Relaxed structures: Cs2SO3

In Cs2SO3, a fraction x of the S atoms was replaced by Se. Every composition used one cell of 12 atoms with 2 of these sites, and the atoms and the lattice relaxed.

Cs2SO3 (P-3m1), relaxed in HSE06 (VASP):
{"group": "P-3m1", "cell": {"a": 6.47, "c": 7.943}, "sites": [["Cs", "1a", 0, 0, 0], ["Cs", "1b", 0, 0, 0.5], ["Cs", "2d", "1/3", "2/3", 0.1842], ["O", "6i", 0.2087, 0.4174, 0.7692], ["S", "2d", "1/3", "2/3", 0.6941]]}

Cs2SO3 (P-3m1), relaxed in r2SCAN (VASP):
{"group": "P-3m1", "cell": {"a": 6.454, "c": 7.847}, "sites": [["Cs", "1a", 0, 0, 0], ["Cs", "1b", 0, 0, 0.5], ["Cs", "2d", "1/3", "2/3", 0.1789], ["O", "6i", 0.2077, 0.4153, 0.7696], ["S", "2d", "1/3", "2/3", 0.6921]]}

Cs4SeSO6 (P3m1), relaxed in PBEsol (VASP):
{"group": "P3m1", "cell": {"a": 6.503, "c": 7.797}, "sites": [["Cs", "1a", 0, 0, 0.0075], ["Cs", "1a", 0, 0, 0.4994], ["Cs", "1b", "1/3", "2/3", 0.1577], ["Cs", "1c", "2/3", "1/3", 0.8294], ["O", "3d", 0.1958, 0.3915, 0.7737], ["O", "3d", 0.4156, 0.2078, 0.2316], ["S", "1c", "2/3", "1/3", 0.3102], ["Se", "1b", "1/3", "2/3", 0.68]]}

Cs4SeSO6 (P3m1), relaxed in r2SCAN (VASP):
{"group": "P3m1", "cell": {"a": 6.545, "c": 7.881}, "sites": [["Cs", "1a", 0, 0, 0.007], ["Cs", "1a", 0, 0, 0.4992], ["Cs", "1b", "1/3", "2/3", 0.1594], ["Cs", "1c", "2/3", "1/3", 0.8293], ["O", "3d", 0.1976, 0.3952, 0.7731], ["O", "3d", 0.4186, 0.2093, 0.232], ["S", "1c", "2/3", "1/3", 0.3091], ["Se", "1b", "1/3", "2/3", 0.6807]]}

Cs2SeO3 (P-3m1), relaxed in PBEsol (VASP):
{"group": "P-3m1", "cell": {"a": 6.604, "c": 7.817}, "sites": [["Cs", "1a", 0, 0, 0], ["Cs", "1b", 0, 0, 0.5], ["Cs", "2d", "1/3", "2/3", 0.1517], ["O", "6i", 0.1977, 0.3953, 0.772], ["Se", "2d", "1/3", "2/3", 0.6789]]}

Cs2SeO3 (P-3m1), relaxed in r2SCAN (VASP):
{"group": "P-3m1", "cell": {"a": 6.641, "c": 7.909}, "sites": [["Cs", "1a", 0, 0, 0], ["Cs", "1b", 0, 0, 0.5], ["Cs", "2d", "1/3", "2/3", 0.1531], ["O", "6i", 0.1993, 0.3987, 0.7712], ["Se", "2d", "1/3", "2/3", 0.6795]]}
